Relaxed structures: MgZnSe2

Films of MgZnSe2 with (11-20) faces were cut to different thicknesses. Each has the bulk's composition, and bare surfaces. The in-plane lattice was held at the bulk's, and all atoms relaxed.

The (11-20) surface of MgZnSe2 (P3m1), 4.1 Å film, relaxed in PBE (VASP):
16
Lattice="13.5839 0 0 0 7.1748 0 0 0 15.0711" pbc="T T F"
Se 4.398 1.206 6.261
Se 7.9 5.984 6.293
Se 11.122 1.248 6.352
Se 0.882 3.537 6.434
Mg 6.755 0.886 7.117
Zn 13.373 1.505 7.178
Zn 10.084 6.411 7.225
Mg 3.218 3.138 7.34
Mg 3.218 6.726 7.731
Zn 10.084 2.824 7.846
Zn 13.373 5.092 7.894
Mg 6.755 4.473 7.954
Se 0.882 7.125 8.637
Se 11.122 4.836 8.719
Se 7.9 2.397 8.778
Se 4.398 4.793 8.81

The (11-20) surface of MgZnSe2 (P3m1), 6.2 Å film, relaxed in PBE (VASP):
24
Lattice="13.5839 0 0 0 7.1748 0 0 0 17.1422" pbc="T T F"
Se 4.247 1.035 6.298
Se 7.829 5.86 6.322
Se 11.031 1.331 6.408
Se 0.766 3.674 6.426
Mg 6.713 0.897 6.761
Mg 3.228 3.255 6.836
Zn 13.359 1.544 6.977
Zn 10.082 6.365 6.981
Mg 3.491 0.035 8.571
Se 7.795 2.35 8.571
Zn 10.318 2.344 8.571
Zn 0.086 4.733 8.571
Se 4.387 4.755 8.571
Mg 7.056 4.824 8.571
Se 11.122 4.789 8.571
Se 0.845 7.171 8.571
Zn 13.359 1.544 10.165
Zn 10.082 6.365 10.161
Mg 3.228 3.255 10.306
Mg 6.713 0.897 10.382
Se 11.031 1.331 10.734
Se 0.766 3.674 10.716
Se 4.247 1.035 10.844
Se 7.829 5.86 10.821

The (11-20) surface of MgZnSe2 (P3m1), 8.3 Å film, relaxed in PBE (VASP):
32
Lattice="13.5839 0 0 0 7.1748 0 0 0 19.2134" pbc="T T F"
Se 4.241 1.079 6.22
Se 7.828 5.907 6.273
Se 11.038 1.297 6.404
Se 0.742 3.635 6.43
Mg 6.675 0.9 6.833
Mg 3.172 3.211 6.985
Zn 13.333 1.533 7.082
Zn 10.044 6.38 7.077
Mg 6.977 4.805 8.418
Mg 3.453 7.169 8.394
Zn 10.291 2.393 8.474
Zn 0.023 4.776 8.475
Se 7.785 2.371 8.592
Se 4.352 4.755 8.632
Se 11.092 4.804 8.637
Se 0.835 7.167 8.632
Se 4.352 1.168 10.581
Se 11.092 1.216 10.577
Se 0.835 3.58 10.581
Se 7.785 5.959 10.622
Zn 0.023 1.189 10.738
Zn 10.291 5.98 10.739
Mg 6.977 1.218 10.796
Mg 3.453 3.581 10.819
Zn 10.044 2.793 12.136
Zn 13.333 5.12 12.131
Mg 3.172 6.799 12.229
Mg 6.675 4.487 12.38
Se 0.742 0.047 12.784
Se 11.038 4.884 12.809
Se 7.828 2.32 12.94
Se 4.241 4.666 12.994

The (11-20) surface of MgZnSe2 (P3m1), 10.4 Å film, relaxed in PBE (VASP):
40
Lattice="13.5839 0 0 0 7.1748 0 0 0 21.2845" pbc="T T F"
Se 4.209 1.056 6.234
Se 7.824 5.889 6.267
Se 11.019 1.302 6.44
Se 0.711 3.646 6.461
Mg 6.659 0.885 6.773
Mg 3.157 3.219 6.908
Zn 13.319 1.533 7.084
Zn 10.036 6.372 7.065
Mg 6.984 4.812 8.437
Mg 3.434 0.017 8.451
Se 7.772 2.372 8.517
Zn 10.273 2.378 8.531
Zn 0.012 4.759 8.543
Se 4.358 4.78 8.516
Se 11.081 4.786 8.619
Se 0.818 7.155 8.619
Se 4.292 1.172 10.642
Mg 6.895 1.213 10.642
Se 11.072 1.231 10.642
Zn 13.581 1.21 10.642
Se 0.82 3.6 10.642
Mg 3.452 3.622 10.642
Se 7.771 5.96 10.642
Zn 10.277 6.004 10.642
Zn 0.012 4.759 12.742
Se 11.081 4.786 12.666
Se 0.818 7.155 12.665
Mg 3.434 0.017 12.834
Se 7.772 2.372 12.768
Zn 10.273 2.378 12.754
Se 4.358 4.78 12.769
Mg 6.984 4.812 12.847
Zn 13.319 1.533 14.201
Zn 10.036 6.372 14.219
Mg 3.157 3.219 14.377
Mg 6.659 0.885 14.512
Se 11.019 1.302 14.845
Se 0.711 3.646 14.823
Se 7.824 5.889 15.018
Se 4.209 1.056 15.05
